Relaxed structures: La3BiO3

In La3BiO3, a fraction x of the Bi atoms was replaced by Sb. Every composition used one cell of 14 atoms with 2 of these sites, and the atoms and the lattice relaxed.

La3BiO3 (C2/m), relaxed in PBEsol (VASP):
{"group": "C2/m", "cell": {"a": 13.777, "b": 4.129, "c": 12.251, "beta": 118.81}, "sites": [["Bi", "4i", 0.1228, 0.5, 0.6815], ["La", "4i", 0.1203, 0, 0.4421], ["La", "4i", 0.1289, 0, 0.9018], ["La", "4i", 0.1504, 0.5, 0.2042], ["O", "4i", 0.0639, 0, 0.2028], ["O", "4i", 0.1593, 0.5, 0.0105], ["O", "4i", 0.1894, 0.5, 0.4103]]}

La6BiSbO6 (Cm), relaxed in r2SCAN (VASP):
{"group": "Cm", "cell": {"a": 13.899, "b": 4.143, "c": 12.375, "beta": 118.71}, "sites": [["Bi", "2a", 0.3778, 0, 0.3181], ["La", "2a", 0.1209, 0, 0.4447], ["La", "2a", 0.1278, 0, 0.8995], ["La", "2a", 0.1511, 0.5, 0.205], ["La", "2a", 0.3469, 0, 0.794], ["La", "2a", 0.3713, 0.5, 0.0984], ["La", "2a", 0.3809, 0.5, 0.5574], ["O", "2a", 0.0631, 0, 0.2007], ["O", "2a", 0.1593, 0.5, 0.0109], ["O", "2a", 0.19, 0.5, 0.411], ["O", "2a", 0.3111, 0, 0.5898], ["O", "2a", 0.3397, 0, 0.9882], ["O", "2a", 0.436, 0.5, 0.798], ["Sb", "2a", 0.124, 0.5, 0.6842]]}

La6BiSbO6 (Cm), relaxed in PBEsol (VASP):
{"group": "Cm", "cell": {"a": 13.755, "b": 4.108, "c": 12.236, "beta": 118.74}, "sites": [["Bi", "2a", 0.1217, 0.5, 0.6804], ["La", "2a", 0.1185, 0, 0.4418], ["La", "2a", 0.1291, 0, 0.9013], ["La", "2a", 0.1533, 0.5, 0.2059], ["La", "2a", 0.3491, 0, 0.7952], ["La", "2a", 0.372, 0.5, 0.101], ["La", "2a", 0.3794, 0.5, 0.556], ["O", "2a", 0.0648, 0, 0.2037], ["O", "2a", 0.161, 0.5, 0.0115], ["O", "2a", 0.1888, 0.5, 0.4103], ["O", "2a", 0.3098, 0, 0.5889], ["O", "2a", 0.3401, 0, 0.9895], ["O", "2a", 0.4361, 0.5, 0.7971], ["Sb", "2a", 0.3765, 0, 0.3174]]}

La3SbO3 (C2/m), relaxed in r2SCAN (VASP):
{"group": "C2/m", "cell": {"a": 13.88, "b": 4.123, "c": 12.361, "beta": 118.68}, "sites": [["La", "4i", 0.1193, 0, 0.4443], ["La", "4i", 0.128, 0, 0.899], ["La", "4i", 0.1534, 0.5, 0.2064], ["O", "4i", 0.0639, 0, 0.2021], ["O", "4i", 0.1605, 0.5, 0.0115], ["O", "4i", 0.1895, 0.5, 0.4109], ["Sb", "4i", 0.123, 0.5, 0.683]]}

La3SbO3 (C2/m), relaxed in PBEsol (VASP):
{"group": "C2/m", "cell": {"a": 13.738, "b": 4.086, "c": 12.226, "beta": 118.7}, "sites": [["La", "4i", 0.1188, 0, 0.4437], ["La", "4i", 0.1283, 0, 0.8983], ["La", "4i", 0.1535, 0.5, 0.2063], ["O", "4i", 0.0647, 0, 0.2042], ["O", "4i", 0.161, 0.5, 0.011], ["O", "4i", 0.1895, 0.5, 0.411], ["Sb", "4i", 0.1226, 0.5, 0.6813]]}
